Relaxed structures: GeSi5

One point defect at a time was put into GeSi5: Si vacancy (site 4 of 5); F interstitial. The perfect cell has 24 atoms. Its lattice was held, and the atoms relaxed.

A neutral Si vacancy (site 4 of 5) in GeSi5 (P3m1), 24-atom cell, relaxed in PBEsol (VASP):
{"group": "P3m1", "cell": {"a": 7.737, "c": 9.468}, "sites": [["Ge", "1b", "1/3", "2/3", 0.1533], ["Ge", "3d", 0.3282, 0.1641, 0.1779], ["Si", "1a", 0, 0, 0.696], ["Si", "1b", "1/3", "2/3", 0.4154], ["Si", "1c", "2/3", "1/3", 0.091], ["Si", "1c", "2/3", "1/3", 0.8365], ["Si", "3d", 0.0015, 0.5008, 0.5045], ["Si", "3d", 0.0022, 0.5011, 0.7539], ["Si", "3d", 0.1595, 0.319, 0.8215], ["Si", "3d", 0.1625, 0.325, 0.075], ["Si", "3d", 0.3219, 0.161, 0.4359]]}

A neutral F interstitial in GeSi5 (P3m1), 24-atom cell, relaxed in PBEsol (VASP):
{"group": "P3m1", "cell": {"a": 7.737, "c": 9.468}, "sites": [["F", "1a", 0, 0, 0.3392], ["Ge", "1c", "2/3", "1/3", 0.1686], ["Ge", "3d", 0.1682, 0.3365, 0.167], ["Si", "1a", 0, 0, 0.0807], ["Si", "1a", 0, 0, 0.8322], ["Si", "1b", "1/3", "2/3", 0.4986], ["Si", "1b", "1/3", "2/3", 0.7466], ["Si", "1c", "2/3", "1/3", 0.4226], ["Si", "3d", 0.0006, 0.5003, 0.8308], ["Si", "3d", 0.0009, 0.5005, 0.0767], ["Si", "3d", 0.1651, 0.3303, 0.4204], ["Si", "3d", 0.3341, 0.1671, 0.7498], ["Si", "3d", 0.3362, 0.1681, 0.5029]]}
